Computed properties of BaB2ZrS3O3 (P1)

BaB2ZrS3O3 was built from PbB2ZrO6 (R-3) by replacing 50% of the O by S in an ordered pattern, then replacing Pb by Ba.

How was it computed?
r2SCAN: meta-GGA DFT, gave the structure
HSE06: hybrid DFT, relaxed for itself

Computing times, on virtual CPUs of a shared AMD EPYC server
Method | k-points | One run
r2SCAN | 6×6×6 | 2.7 min on 1 CPU
r2SCAN+rVV10 | 6×6×6 | 71 s on 1 CPU
HSE06 | 3×3×3 | 70 s on 1 CPU
PBE0-1/3 | 3×3×3 | 66 s on 1 CPU
One run is the wall time to compute the 10-atom cell from scratch, at fixed geometry with those k-points, plus any analysis of its bands, orbitals and charges, which differs between methods. Semilocal runs correct the energies, forces and stresses of HSE06 and PBE0-1/3 for a coarse k-mesh, and a single run's time leaves them out.

The formation energy's elemental references include the S8 molecule. The HSE06 k-mesh is coarse, which can put its gap about 0.05 eV off.

Where are the atoms?
data_BaB2ZrS3O3
_symmetry_space_group_name_H-M 'P1'
_symmetry_Int_Tables_number 1
_cell_length_a 5.553
_cell_length_b 5.627
_cell_length_c 7.183
_cell_angle_alpha 67.85
_cell_angle_beta 89.87
_cell_angle_gamma 61.61
loop_
_atom_site_label
_atom_site_fract_x
_atom_site_fract_y
_atom_site_fract_z
B1 0.2127 0.5684 0.6919
B2 0.7772 0.5055 0.3068
S1 0.8969 0.5731 0.7611
O1 0.0545 0.421 0.3294
S2 0.505 0.193 0.7453
O2 0.5658 0.7563 0.315
O3 0.247 0.8049 0.6395
S3 0.6874 0.2669 0.2306
Zr1 0.4372 0.0236 0.4742
Ba1 0.1162 0.8872 0.0062

What is known of its stability?
At 0 K, r2SCAN finds no imaginary vibration at the zone centre.

What does the calculation predict?
Band gap (eV): r2SCAN gives 2.66, HSE06 gives 3.37
Formation energy (eV/atom): r2SCAN gives −2.214, HSE06 gives −2.117
Volume per atom (Å³): r2SCAN gives 17.85, HSE06 gives 17.92
Mean static permittivity: r2SCAN gives 11.6

In r2SCAN the gap is indirect; the valence edge is mainly S p; the conduction edge is mainly Zr d. PBE0-1/3 typically makes a semiconductor's gap 1.1 eV too wide. The hybrid PBE0-1/3 in a DFT program disagrees on the band gap, giving 4.76 eV.